Cu2Ta2O7 (C2)

This crystal was modelled from Cu2V2O7 (C2/m; itself made from Cd2As2O7 by substitution) by replacing V by Ta.

VASP relaxed the cell in PBE, with PBE PAW potentials (O, Cu, Ta_pv), a 520 eV cutoff, Gaussian smearing of 0.02 eV. That geometry also served for rSCAN (VASP).

Computing times, on virtual CPUs of a shared server
Method | k-points | One run
PBE (VASP) | 5×5×6 | 2.9 min on 6 CPUs
rSCAN (VASP) | 5×5×6 | 9.1 min on 16 CPUs
One run is the wall time to compute the 11-atom cell from scratch, at fixed geometry with those k-points, plus any analysis of its bands, orbitals and charges, which differs between methods.

To within 0.02 Å, the relaxed crystal has the higher symmetry C2/m. A machine-learned potential finds that this structure, once disturbed, distorts and gains at least 34 meV per atom. In a test of crystals so near a higher symmetry, about one in twenty had stopped over 1 meV per atom short of its minimum. In PBE, the conduction edge lies off the points of symmetry and was only roughly located, which at times puts the electron mass 10% or more off. Bulk Cu2Ta2O7 was computed with one antiparallel order, which can lower its symmetry. At its relaxed geometry under PBE, the parallel order ends about 30 meV per magnetic atom higher, and no other order was tried.

Property | Method and value
Band gap (eV) | PBE gives 0.93, rSCAN gives 1.71
Formation energy (eV/atom) | PBE gives −1.893
Volume per atom (Å³) | PBE gives 18.53
Harmonic-mean electron mass (m_e) | PBE gives 2.694

In PBE the gap is indirect; the valence edge is mainly Cu d and O p; the conduction edge is mainly Cu d. Local-orbital vdW-DF in the program SIESTA has no result, as its relaxation didn't settle in 14 steps. The machine-learned potential CHGNet 0.3.0 has no result, as it relaxes the crystal to another structure.

Monoclinic, C2 (No. 5), with a = 9.445 Å, b = 8.470 Å, c = 5.988 Å, β = 121.7°
O 4c (0.157, 0.174, 0.738), 4c (0.343, 0.326, 0.262), 2a (0, 0.000, 0), 4c (0.113, 0.500, 0.743)
Ta 4c (0.323, 0.500, 0.067)
Cu 2b (0, 0.323, 1/2), 2b (0, 0.677, 1/2)

Ta has 4 O at 1.83 to 1.91 Å; Cu has 4 O at 1.90 to 1.97 Å.